Relaxed structures: SbSe

One point defect at a time was put into SbSe: Sb vacancy; Se interstitial. The perfect cell has 36 atoms. Its lattice was held, and the atoms relaxed.

SbSe (C2/m), relaxed in rev-vdW-DF2 (VASP):
{"group": "C2/m", "cell": {"a": 14.27, "b": 3.981, "c": 4.123, "beta": 100.36}, "sites": [["Sb", "4i", 0.1052, 0, 0.1053], ["Se", "4i", 0.1407, 0.5, 0.6934]]}

A neutral Sb vacancy in SbSe (C2/m), 36-atom cell, relaxed in r2SCAN+D3(BJ) (VASP):
35
Lattice="-7.782 -5.8986 4.1199 7.782 -5.8986 -4.1199 5.864 -5.8986 8.3579" pbc="T T T"
Se 9.285 -7.874 -1.067
Se 2.164 -5.899 -1.147
Sb 5.688 -5.899 -0.479
Sb 1.345 -7.917 0.449
Sb 1.345 -3.88 0.449
Sb 8.44 -9.818 0.489
Se 4.935 -7.866 1.134
Se 1.447 -5.899 3.025
Se 1.503 -9.822 3.053
Se 8.654 -7.86 3.098
Se 8.503 -11.797 3.177
Sb -2.118 -7.86 3.607
Sb -2.118 -3.937 3.607
Sb 5.108 -5.899 3.661
Sb 5.311 -13.779 3.854
Sb 5.311 -9.815 3.854
Sb 0.686 -11.797 4.612
Sb 0.658 -7.877 4.608
Sb 8.058 -13.807 4.884
Sb 8.058 -9.787 4.884
Se -2.836 -5.899 5.209
Se -2.847 -9.829 5.254
Se 4.276 -7.835 5.283
Se 4.403 -11.797 5.353
Se 0.871 -9.836 7.218
Se 7.635 -15.892 7.328
Se 7.635 -7.702 7.328
Sb 5.242 -5.899 7.712
Sb 4.461 -13.764 7.903
Sb 4.461 -9.83 7.903
Sb 0.098 -11.797 8.803
Se 3.942 -15.898 9.323
Se 3.942 -7.697 9.323
Se -3.506 -9.861 9.403
Se 3.604 -11.797 9.504

A neutral Sb vacancy in SbSe (C2/m), 36-atom cell, relaxed in rev-vdW-DF2 (VASP):
35
Lattice="-7.8361 -5.9715 4.1325 7.8361 -5.9715 -4.1325 5.7313 -5.9715 8.0556" pbc="T T T"
Se 9.345 -7.986 -1.266
Sb 5.681 -5.971 -0.542
Sb 8.525 -9.941 0.366
Sb 1.386 -8.022 0.426
Sb 1.386 -3.921 0.426
Se -1.984 -10.106 1.076
Se 4.881 -7.968 1.114
Se -1.984 -1.837 1.076
Se -2.303 -5.971 1.215
Se 8.628 -7.953 2.787
Se 1.442 -5.971 2.83
Se 8.544 -11.943 2.865
Se 1.509 -9.928 2.867
Sb 4.984 -5.971 3.486
Sb 5.101 -9.932 3.623
Sb -2.174 -7.958 3.569
Sb -2.174 -3.985 3.569
Sb 0.709 -11.943 4.479
Sb 0.689 -7.973 4.499
Sb 7.946 -13.974 4.581
Sb 7.946 -9.912 4.581
Se 4.255 -11.943 5.216
Se -2.955 -9.946 5.247
Se 4.152 -7.918 5.181
Se -2.942 -5.971 5.226
Se 7.941 -11.943 6.846
Se 0.792 -9.962 6.92
Se 7.564 -16.113 6.964
Se 7.564 -7.772 6.964
Sb 5.133 -5.971 7.493
Sb 4.29 -13.942 7.635
Sb 4.29 -9.944 7.635
Sb -2.735 -7.982 7.755
Sb 0.002 -11.943 8.575
Se -3.685 -9.996 9.313

A neutral Se interstitial in SbSe (C2/m), 36-atom cell, relaxed in r2SCAN+D3(BJ) (VASP) (doubtful: the result may have an error that comes from the set-up or the analysis):
{"group": "C2/m", "cell": {"a": 17.611, "b": 11.797, "c": 12.624, "beta": 126.64}, "sites": [["Sb", "4i", 0.0987, 0, 0.61], ["Sb", "4i", 0.102, 0, 0.935], ["Sb", "4i", 0.1028, 0, 0.2735], ["Sb", "8j", 0.0848, 0.3338, 0.9193], ["Sb", "8j", 0.1013, 0.3336, 0.6077], ["Sb", "8j", 0.1179, 0.326, 0.3032], ["Se", "2b", 0, 0.5, 0], ["Se", "4i", 0.1356, 0.5, 0.8308], ["Se", "4i", 0.142, 0.5, 0.5057], ["Se", "4i", 0.1682, 0.5, 0.2181], ["Se", "8j", 0.1346, 0.1663, 0.4997], ["Se", "8j", 0.1381, 0.1675, 0.1701], ["Se", "8j", 0.1394, 0.1653, 0.8307]]}

A neutral Se interstitial in SbSe (C2/m), 36-atom cell, relaxed in rev-vdW-DF2 (VASP) (doubtful: the result may have an error that comes from the set-up or the analysis):
{"group": "C2/m", "cell": {"a": 17.718, "b": 11.943, "c": 12.368, "beta": 127.6}, "sites": [["Sb", "4i", 0.1003, 0, 0.6149], ["Sb", "4i", 0.1043, 0, 0.2718], ["Sb", "4i", 0.107, 0, 0.9429], ["Sb", "8j", 0.0828, 0.333, 0.9183], ["Sb", "8j", 0.1041, 0.3339, 0.6118], ["Sb", "8j", 0.1263, 0.3272, 0.3092], ["Se", "2b", 0, 0.5, 0], ["Se", "4i", 0.1356, 0.5, 0.8267], ["Se", "4i", 0.1466, 0.5, 0.5055], ["Se", "4i", 0.1759, 0.5, 0.2175], ["Se", "8j", 0.1338, 0.1655, 0.4939], ["Se", "8j", 0.1408, 0.1675, 0.1631], ["Se", "8j", 0.1439, 0.1666, 0.8323]]}
